Computed properties of Cr6FePd5 (Immm)

This crystal was modelled from Mn6FeCo5 (Immm) by replacing Mn by Cr, then replacing Co by Pd.

We optimised the atoms and lattice with plane-wave PBEsol in VASP, keeping the symmetry. We then ran r2SCAN (VASP) and SCAN+rVV10 (VASP) on the result. For comparison we relaxed it with the machine-learned potential PET-OMat-S.

Computing times, on virtual CPUs of a shared Intel Xeon server
Method | k-points | One run
PBEsol (VASP) | 8×8×8 | 18 min on 16 CPUs
r2SCAN (VASP) | 8×8×8 | 14 min on 16 CPUs
SCAN+rVV10 (VASP) | 8×8×8 | 16 min on 16 CPUs
PET-OMat-S | n/a | under 1 s on 1 CPU
One run is the wall time to compute the 12-atom cell from scratch, at fixed geometry with those k-points, plus any analysis of its bands, orbitals and charges, which differs between methods.

The cell's proportions changed by 42% as it relaxed. SCAN+rVV10 is the meta-GGA SCAN with nonlocal correlation for dispersion forces. The density of states is a broadened average over interpolated bands, and can be 20% or more from the value at the Fermi level itself. The spins were started parallel, and another order may lie lower.

The crystal is orthorhombic (Immm). Its primitive cell in extended XYZ format, in Å:
12
Lattice="-3.7444 0 0 0 7.5268 0 1.8722 -3.7634 -5.6289" pbc="T T T"
Cr 0 1.862 0
Cr 0 5.664 0
Cr -1.872 5.702 -1.722
Cr 0 -1.939 -3.907
Cr -1.872 1.824 -1.722
Cr 0 1.939 -3.907
Fe -1.872 0 0
Pd -1.872 3.763 0
Pd -1.872 3.763 -3.805
Pd 0 0 -1.824
Pd 0 3.763 -1.898
Pd -1.872 0 -3.731

Property | Method and value
Formation energy (eV/atom) | PET-OMat-S gives 0.162
Spin moment per atom (μB) | r2SCAN gives 1.51, SCAN+rVV10 gives 1.62
Volume per atom (Å³) | PET-OMat-S gives 14.04
Bulk modulus (GPa) | PET-OMat-S gives 152
Density of states within 0.4 eV of E_F (states/eV per atom) | r2SCAN gives 1.18, SCAN+rVV10 gives 1.07

At 0 K, PET-OMat-S finds no imaginary vibration in a supercell of 24 atoms. In PBEsol it is unstable against its elements.